Relaxed structures: Ag3Al

In Ag3Al, every Al atom was replaced by Ga or In. Each began in the structure of Ag3Al, and the atoms and the lattice relaxed within its symmetry.

Ag3Al (P-6m2), relaxed in r2SCAN (VASP):
{"group": "P-6m2", "cell": {"a": 2.923, "c": 9.065}, "sites": [["Ag", "1a", 0, 0, 0], ["Ag", "2h", "1/3", "2/3", 0.2619], ["Al", "1b", 0, 0, 0.5]]}

Ag3Al (P-6m2), relaxed in PBEsol (VASP):
{"group": "P-6m2", "cell": {"a": 2.904, "c": 8.948}, "sites": [["Ag", "1a", 0, 0, 0], ["Ag", "2h", "1/3", "2/3", 0.2611], ["Al", "1b", 0, 0, 0.5]]}

Ag3Al (P-6m2), relaxed in GAM (VASP):
{"group": "P-6m2", "cell": {"a": 2.958, "c": 9.44}, "sites": [["Ag", "1a", 0, 0, 0], ["Ag", "2h", "1/3", "2/3", 0.2622], ["Al", "1b", 0, 0, 0.5]]}

Ag3Al (P-6m2), relaxed in LDA (ABINIT):
{"group": "P-6m2", "cell": {"a": 2.872, "c": 8.831}, "sites": [["Ag", "1a", 0, 0, 0], ["Ag", "2h", "1/3", "2/3", 0.2613], ["Al", "1b", 0, 0, 0.5]]}

Ag3Al (P-6m2), relaxed in rSCAN (VASP):
{"group": "P-6m2", "cell": {"a": 2.923, "c": 9.055}, "sites": [["Ag", "1a", 0, 0, 0], ["Ag", "2h", "1/3", "2/3", 0.2616], ["Al", "1b", 0, 0, 0.5]]}

Ag3Ga (P-6m2), relaxed in r2SCAN (VASP) (doubtful: two programs disagree under PBEsol):
{"group": "P-6m2", "cell": {"a": 2.936, "c": 9.123}, "sites": [["Ag", "1a", 0, 0, 0], ["Ag", "2h", "1/3", "2/3", 0.2581], ["Ga", "1b", 0, 0, 0.5]]}

Ag3Ga (P-6m2), relaxed in PBEsol (VASP) (doubtful: two programs disagree under PBEsol):
{"group": "P-6m2", "cell": {"a": 2.907, "c": 9.005}, "sites": [["Ag", "1a", 0, 0, 0], ["Ag", "2h", "1/3", "2/3", 0.258], ["Ga", "1b", 0, 0, 0.5]]}

Ag3Ga (P-6m2), relaxed in GAM (VASP):
{"group": "P-6m2", "cell": {"a": 2.988, "c": 9.562}, "sites": [["Ag", "1a", 0, 0, 0], ["Ag", "2h", "1/3", "2/3", 0.2575], ["Ga", "1b", 0, 0, 0.5]]}

Ag3Ga (P-6m2), relaxed in LDA (ABINIT):
{"group": "P-6m2", "cell": {"a": 2.872, "c": 8.892}, "sites": [["Ag", "1a", 0, 0, 0], ["Ag", "2h", "1/3", "2/3", 0.2584], ["Ga", "1b", 0, 0, 0.5]]}

Ag3Ga (P-6m2), relaxed in rSCAN (VASP):
{"group": "P-6m2", "cell": {"a": 2.935, "c": 9.116}, "sites": [["Ag", "1a", 0, 0, 0], ["Ag", "2h", "1/3", "2/3", 0.2579], ["Ga", "1b", 0, 0, 0.5]]}

Ag3In (P-6m2), relaxed in r2SCAN (VASP):
{"group": "P-6m2", "cell": {"a": 3.052, "c": 9.351}, "sites": [["Ag", "1a", 0, 0, 0], ["Ag", "2h", "1/3", "2/3", 0.2428], ["In", "1b", 0, 0, 0.5]]}

Ag3In (P-6m2), relaxed in GAM (VASP):
{"group": "P-6m2", "cell": {"a": 3.118, "c": 9.796}, "sites": [["Ag", "1a", 0, 0, 0], ["Ag", "2h", "1/3", "2/3", 0.2456], ["In", "1b", 0, 0, 0.5]]}

Ag3In (P-6m2), relaxed in LDA (ABINIT):
{"group": "P-6m2", "cell": {"a": 2.972, "c": 9.114}, "sites": [["Ag", "1a", 0, 0, 0], ["Ag", "2h", "1/3", "2/3", 0.2436], ["In", "1b", 0, 0, 0.5]]}

Ag3In (P-6m2), relaxed in rSCAN (VASP):
{"group": "P-6m2", "cell": {"a": 3.049, "c": 9.338}, "sites": [["Ag", "1a", 0, 0, 0], ["Ag", "2h", "1/3", "2/3", 0.2427], ["In", "1b", 0, 0, 0.5]]}

Ag3In (P-6m2), held on the lattice of Ag3Al, relaxed in r2SCAN (VASP):
{"group": "P-6m2", "cell": {"a": 2.923, "c": 9.064}, "sites": [["Ag", "1a", 0, 0, 0], ["Ag", "2h", "1/3", "2/3", 0.2447], ["In", "1b", 0, 0, 0.5]]}

Ag3In (P-6m2), held on the lattice of Ag3Al, relaxed in PBEsol (VASP):
{"group": "P-6m2", "cell": {"a": 2.904, "c": 8.948}, "sites": [["Ag", "1a", 0, 0, 0], ["Ag", "2h", "1/3", "2/3", 0.245], ["In", "1b", 0, 0, 0.5]]}

Ag3In (P-6m2), held on the lattice of Ag3Al, relaxed in GAM (VASP):
{"group": "P-6m2", "cell": {"a": 2.958, "c": 9.44}, "sites": [["Ag", "1a", 0, 0, 0], ["Ag", "2h", "1/3", "2/3", 0.2461], ["In", "1b", 0, 0, 0.5]]}

Ag3In (P-6m2), held on the lattice of Ag3Al, relaxed in LDA (ABINIT):
{"group": "P-6m2", "cell": {"a": 2.872, "c": 8.831}, "sites": [["Ag", "1a", 0, 0, 0], ["Ag", "2h", "1/3", "2/3", 0.2453], ["In", "1b", 0, 0, 0.5]]}

Ag3In (P-6m2), held on the lattice of Ag3Al, relaxed in rSCAN (VASP):
{"group": "P-6m2", "cell": {"a": 2.923, "c": 9.055}, "sites": [["Ag", "1a", 0, 0, 0], ["Ag", "2h", "1/3", "2/3", 0.2447], ["In", "1b", 0, 0, 0.5]]}
